Crystal record: NbCo3Si4 (R3)

This crystal was built from MoCo3Si4 (R3; itself made from CoSi by substitution) by replacing Mo by Nb.

Method
Our DFT code relaxed the cell in r2SCAN, with our DFT code's soft PAW datasets, plane waves to 500 eV, Gaussian smearing of 0.1 eV. A copy was also relaxed with the hybrid HSE06 (our DFT code), PBEsol (our DFT code) and the machine-learned potential PET-OMat-S.

Computing times, on virtual CPUs of a shared Intel Xeon server
Method | k-points | One run
r2SCAN (our DFT code) | 9×9×9 | 2.5 min on 6 CPUs
r2SCAN (VASP) | 9×9×9 | not given
PBEsol (our DFT code) | 9×9×9 | 2.5 min on 2 CPUs
LAK (VASP) | 9×9×9 | not given
MS-PBEl (VASP) | 9×9×9 | not given
HSE06 (our DFT code) | 7×7×7 | 3.8 min on 16 CPUs
HISS (our DFT code) | 7×7×7 | 7.9 min on 16 CPUs
PET-OMat-S | n/a | under 1 s on 1 CPU
One run is the wall time to compute the 8-atom cell from scratch, at fixed geometry with those k-points, plus any analysis of its bands, orbitals and charges, which differs between methods.

The properties listed below are for a state with no moment on Co. HSE06 tends to make a metal's bands too wide and its moments too large, so a GGA is often nearer to measurement. The density of states is a broadened average over interpolated bands, and can be 20% or more from the value at the Fermi level itself.

Properties
Formation energy (eV/atom): r2SCAN gives −0.240, HSE06 gives −0.124, PBEsol gives −0.457, PET-OMat-S gives −0.349
Volume per atom (Å³): r2SCAN gives 12.19, HSE06 gives 12.14, PBEsol gives 12.11, PET-OMat-S gives 12.60
Bulk modulus (GPa): PET-OMat-S gives 164
Density of states at E_F (states/eV per atom): r2SCAN gives 0.80, HSE06 gives 0.49, PBEsol gives 0.83

It has no band gap in r2SCAN, and the states at the Fermi level are mainly Co d. It has none in HSE06 or HISS either. The hybrid HISS in our DFT code disagrees on the density of states at E_F, giving 0.24 states/eV per atom.

Stability
At 0 K, PET-OMat-S finds no imaginary vibration in a supercell of 64 atoms.

Structure
data_NbCo3Si4
_symmetry_space_group_name_H-M 'R3'
_symmetry_Int_Tables_number 146
_cell_length_a 6.407
_cell_length_b 6.407
_cell_length_c 8.232
_cell_angle_alpha 90
_cell_angle_beta 90
_cell_angle_gamma 120
loop_
_atom_site_label
_atom_site_fract_x
_atom_site_fract_y
_atom_site_fract_z
Si1 0.1135 0.4177 0.0592
Si2 0 0 0.8285
Co1 0.0791 0.6487 0.2865
Nb1 0 0 0.1345